Crystal record: Lu2Zn3Si (Fmmm)

Lu2Zn3Si was derived from Sc2Zn3Si (Fmmm) by replacing Sc by Lu.

The geometry is from r2SCAN (our DFT code, 500 eV cutoff) under symmetry constraints. Values from the hybrid HSE06 (our DFT code), PBEsol (our DFT code) and the machine-learned potential PET-OMAD-S follow a separate relaxation.

Computing times, on virtual CPUs of a shared AMD EPYC server
Method | k-points | One run
r2SCAN (our DFT code) | 6×6×6 | 86 s on 1 CPU
r2SCAN (VASP) | 6×6×6 | not given
PBEsol (our DFT code) | 6×6×6 | 71 s on 1 CPU
r2SCAN+SOC (our DFT code) | 6×6×6 | 82 s on 4 CPUs
HSE06 (our DFT code) | 6×6×6 | 60 s on 12 CPUs
HISS (our DFT code) | 6×6×6 | 60 s on 12 CPUs
PET-OMAD-S | n/a | under 1 s on 1 CPU
One run is the wall time to compute the 12-atom cell from scratch, at fixed geometry with those k-points, plus any analysis of its bands, orbitals and charges, which differs between methods.

HSE06 tends to make a metal's bands too wide and its moments too large, so a GGA is often nearer to measurement. The density of states is a broadened average over interpolated bands, and can be 20% or more from the value at the Fermi level itself.

Orthorhombic, Fmmm (No. 69), with a = 6.975 Å, b = 8.502 Å, c = 14.722 Å
Si 8i (0, 0, 0.3334)
Lu 8f (1/4, 1/4, 1/4), 8g (0.248, 0, 0)
Zn 8i (0, 0, 0.1668), 16m (0, 0.252, 0.0833)

At 0 K, PBEsol finds it unstable, with imaginary vibration at the zone centre (down to 34i cm⁻¹).

Property | r2SCAN | HSE06 | PBEsol | PET-OMAD-S
Formation energy (eV/atom) | −0.522 | −0.484 | −0.495 | −0.474
Volume per atom (Å³) | 18.19 | 18.77 | 17.71 | 17.78
Density of states within 0.4 eV of E_F (states/eV per atom) | 0.45 | 0.41 | 0.48 | n/a
Highest phonon at Γ (cm⁻¹) | n/a | n/a | 329 | 308

It has no band gap in r2SCAN. It has none in HSE06 or HISS either.